Relaxed structures: Mn3FeNi2

Films of Mn3FeNi2 with (110) faces were cut to different thicknesses. Each has the bulk's composition, and bare surfaces. The in-plane lattice was held at the bulk's, and all atoms relaxed.

The (110) surface of Mn3FeNi2 (P4/mmm), 4.0 Å film, spin-polarized, relaxed in PBEsol:
12
Lattice="8.4306 0 0 0 4.0312 0 0 0 15.0156" pbc="T T F"
Mn 2.724 2.016 6.202
Mn 5.707 2.016 6.202
Mn 0 2.016 6.411
Ni 1.444 0 6.69
Ni 6.987 0 6.69
Fe 4.215 0 6.865
Fe 4.215 2.016 8.15
Ni 1.444 2.016 8.326
Ni 6.987 2.016 8.326
Mn 0 0 8.605
Mn 2.724 0 8.814
Mn 5.707 0 8.814

The (110) surface of Mn3FeNi2 (P4/mmm), 4.0 Å film, spin-polarized, relaxed in r2SCAN:
12
Lattice="8.7503 0 0 0 4.0874 0 0 0 15.0156" pbc="T T F"
Mn 0 2.044 6.332
Mn 2.764 2.044 6.286
Mn 5.986 2.044 6.286
Ni 1.395 0 6.673
Ni 7.356 0 6.673
Fe 4.375 0 6.825
Fe 4.375 2.044 8.191
Ni 1.395 2.044 8.343
Ni 7.356 2.044 8.343
Mn 0 0 8.683
Mn 2.764 0 8.73
Mn 5.986 0 8.73

The (110) surface of Mn3FeNi2 (P4/mmm), 6.0 Å film, spin-polarized, relaxed in PBEsol (doubtful):
18
Lattice="8.4306 0 0 0 4.0312 0 0 0 17.0313" pbc="T T F"
Mn 0 2.016 6.384
Mn 2.826 2.016 6.441
Mn 5.605 2.016 6.441
Ni 1.422 0 6.62
Ni 7.008 0 6.62
Fe 4.215 0 6.749
Mn 0 0 8.516
Mn 2.79 0 8.516
Mn 5.641 0 8.516
Ni 1.407 2.016 8.516
Fe 4.215 2.016 8.516
Ni 7.023 2.016 8.516
Fe 4.215 0 10.282
Ni 1.422 0 10.411
Ni 7.008 0 10.411
Mn 0 2.016 10.648
Mn 2.826 2.016 10.59
Mn 5.605 2.016 10.59

The (110) surface of Mn3FeNi2 (P4/mmm), 6.0 Å film, spin-polarized, relaxed in r2SCAN (doubtful):
18
Lattice="8.7503 0 0 0 4.0874 0 0 0 17.0313" pbc="T T F"
Mn 0 2.044 6.321
Mn 2.76 2.044 6.43
Mn 5.99 2.044 6.43
Ni 1.384 0 6.538
Ni 7.367 0 6.538
Fe 4.375 0 6.719
Mn 0 0 8.516
Mn 2.721 0 8.516
Mn 6.029 0 8.516
Ni 1.347 2.044 8.516
Fe 4.375 2.044 8.516
Ni 7.403 2.044 8.516
Fe 4.375 0 10.312
Ni 1.384 0 10.494
Ni 7.367 0 10.494
Mn 2.76 2.044 10.601
Mn 5.99 2.044 10.601
Mn 0 2.044 10.71

The (110) surface of Mn3FeNi2 (P4/mmm), 8.1 Å film, spin-polarized, relaxed in PBEsol (doubtful):
24
Lattice="8.4306 0 0 0 4.0312 0 0 0 19.0469" pbc="T T F"
Mn 0 2.016 6.355
Mn 2.829 2.016 6.414
Mn 5.602 2.016 6.414
Ni 1.44 0 6.656
Ni 6.991 0 6.656
Fe 4.215 0 6.767
Mn 0 0 8.53
Ni 1.407 2.016 8.467
Fe 4.215 2.016 8.523
Ni 7.024 2.016 8.467
Mn 2.822 0 8.569
Mn 5.608 0 8.569
Fe 4.215 0 10.524
Mn 0 2.016 10.517
Mn 2.822 2.016 10.478
Mn 5.608 2.016 10.478
Ni 1.407 0 10.58
Ni 7.024 0 10.58
Fe 4.215 2.016 12.28
Ni 1.44 2.016 12.391
Ni 6.991 2.016 12.391
Mn 2.829 0 12.633
Mn 5.602 0 12.633
Mn 0 0 12.692

The (110) surface of Mn3FeNi2 (P4/mmm), 8.1 Å film, spin-polarized, relaxed in r2SCAN (doubtful):
24
Lattice="8.7503 0 0 0 4.0874 0 0 0 19.0469" pbc="T T F"
Mn 2.71 2.044 6.246
Mn 6.04 2.044 6.246
Mn 0 2.044 6.316
Ni 1.421 0 6.599
Fe 4.375 0 6.597
Ni 7.33 0 6.599
Fe 4.375 2.044 8.179
Ni 1.413 2.044 8.445
Ni 7.337 2.044 8.445
Mn 0 0 8.528
Mn 2.866 0 8.569
Mn 5.885 0 8.569
Mn 0 2.044 10.519
Mn 2.866 2.044 10.478
Mn 5.885 2.044 10.478
Ni 1.413 0 10.602
Ni 7.337 0 10.602
Fe 4.375 0 10.868
Ni 1.421 2.044 12.448
Fe 4.375 2.044 12.45
Ni 7.33 2.044 12.448
Mn 0 0 12.731
Mn 2.71 0 12.801
Mn 6.04 0 12.801
